Crystal record: Ti4N3 (I4/mmm)

This crystal was derived from Nb4N3 (I4/mmm) by replacing Nb by Ti.

Structure relaxed by r2SCAN in our DFT code. Also run on that structure: the hybrid HSE06 (our DFT code). Relaxed separately: PBEsol (our DFT code).

Computing times, on virtual CPUs of a shared Intel Xeon server
Method | k-points | One run
r2SCAN (our DFT code) | 11×11×11 | 64 s on 1 CPU
PBEsol (our DFT code) | 11×11×11 | 59 s on 1 CPU
OFR2 (VASP) | 11×11×11 | not given
MS2 (VASP) | 11×11×11 | not given
HSE06 (our DFT code) | 9×9×9 | 80 s on 6 CPUs
One run is the wall time to compute the 7-atom cell from scratch, at fixed geometry with those k-points, plus any analysis of its bands, orbitals and charges, which differs between methods.

The resistivity is only the part that phonons cause in a perfect, ordered crystal, by the Boltzmann equation with harmonic phonons and no thermal expansion. In tests, half of 74 compounds measured 1.1 to 2 times r2SCAN's value, or 1.2 to 2.1 times PBEsol's, in part from their defects. A quarter measured more, carbides often several times as much, and a few about a third less than was computed. The mean over directions is the inverse of the mean conductivity, and is near a polycrystal's value. HSE06 tends to make a metal's bands too wide and its moments too large, so a GGA is often nearer to measurement. The density of states is a broadened average over interpolated bands, and can be 20% or more from the value at the Fermi level itself.

Tetragonal, I4/mmm (No. 139), with a = 4.208 Å, c = 8.498 Å
N 2a (0, 0, 0), 4d (0, 1/2, 1/4)
Ti 4c (0, 1/2, 0), 4e (0, 0, 0.235)

Property | Method and value
Formation energy (eV/atom) | r2SCAN gives −1.737, PBEsol gives −1.734
Volume per atom (Å³) | r2SCAN gives 10.75, PBEsol gives 10.54
Resistivity from phonons at 300 K (mean over directions), in μΩ cm | r2SCAN gives 40.8, PBEsol gives 31.1
Bulk modulus (GPa) | PBEsol gives 250
Density of states at E_F (states/eV per atom) | r2SCAN gives 0.53, HSE06 gives 0.38, PBEsol gives 0.53
Shear modulus (GPa) | PBEsol gives 132

It has no band gap in r2SCAN, and the states at the Fermi level are mainly Ti d. It has none in HSE06 either.

At 0 K, r2SCAN finds no imaginary vibration in a supercell of 448 atoms.